Orthorhombic WRh2Cu from first principles

The starting structure is a calculated one from the Alexandria database (agm003178082).

Method
The DFT code relaxed the cell in r2SCAN, with the DFT code's soft PAW datasets, plane waves to 500 eV, Gaussian smearing of 0.1 eV. A copy was also relaxed with the hybrid HSE06.

Computing times, on virtual CPUs of a shared AMD EPYC server
Method | k-points | One run
r2SCAN | 14×11×7 | 47 s on 1 CPU
r2SCAN+D3(BJ)-ATM | 14×11×7 | 23 s on 1 CPU
HSE06 | 11×9×6 | 33 s on 4 CPUs
PBEsol+DMFT (w2dynamics) | 18×14×8 | not given
One run is the wall time to compute the 4-atom cell from scratch, at fixed geometry with those k-points, plus any analysis of its bands, orbitals and charges, which differs between methods. DMFT's k-points and times are for primitive cells, which can have fewer atoms, and one run covers its bands and all the iterations of its loop.

The plasma energy is the unscreened one, from the bands' slopes on the Fermi surface, which was sampled on a fine grid of its own, and not on the k-mesh. It is not the plasmon's energy, which is shifted by transitions between bands. Among metals that have been measured, Drude fits to optical data mostly come within 10% of such values for simple and noble metals. They are up to about 40% lower for transition metals and their compounds, and lower still for strongly correlated ones. The mean over directions is a root mean square. Spin-orbit coupling can matter with W: in tests on metals with 5d elements, it lowered the plasma energy by 5% typically and 17% at most. The resistivity is only the part that phonons cause in a perfect, ordered crystal, by the Boltzmann equation with harmonic phonons and no thermal expansion. In tests, half of 74 compounds measured 1.1 to 2 times r2SCAN's value, or 1.2 to 2.1 times PBEsol's, in part from their defects. A quarter measured more, carbides often several times as much, and a few about a third less than was computed. Spin-orbit coupling is left out, and can matter with W: in tests with Ta, W, Re, Ir and Pt, leaving it out put the resistivity 4 to 36% low. The mean over directions is the inverse of the mean conductivity, and is near a polycrystal's value. HSE06 tends to make a metal's bands too wide and its moments too large, so a GGA is often nearer to measurement.

Structure
The crystal is orthorhombic, Pmmm (No. 47), with a = 2.760 Å, b = 3.611 Å, c = 5.499 Å. Its sites are Cu 1c (0, 0, 1/2); Rh 2t (1/2, 1/2, 0.257); W 1a (0, 0, 0).

Properties
Formation energy (eV/atom): r2SCAN gives −0.139, HSE06 gives −0.187
Volume per atom (Å³): r2SCAN gives 13.70, HSE06 gives 13.62
Resistivity from phonons at 300 K (mean over directions), in μΩ cm: r2SCAN gives 11.9
Drude plasma energy (mean over directions), in eV: r2SCAN gives 6.34

It has no band gap in r2SCAN, and the states at the Fermi level are mainly Rh d and W d. It has none in HSE06 either. Dynamical mean-field theory (PBEsol+DMFT in w2dynamics; U = 4.5 eV and J = 0.67 eV on Rh d) describes the paramagnet at 600 K. Such results depend on U and J. The paramagnet is a Fermi liquid. It has a mass enhancement of 1.1 and no large unscreened d moment.

Stability
At 0 K, r2SCAN finds no imaginary vibration in a supercell of 160 atoms, though the machine-learned potential PET-MAD-S 1.6 finds it unstable, with imaginary vibration in a supercell of 64 atoms (down to 51i cm⁻¹).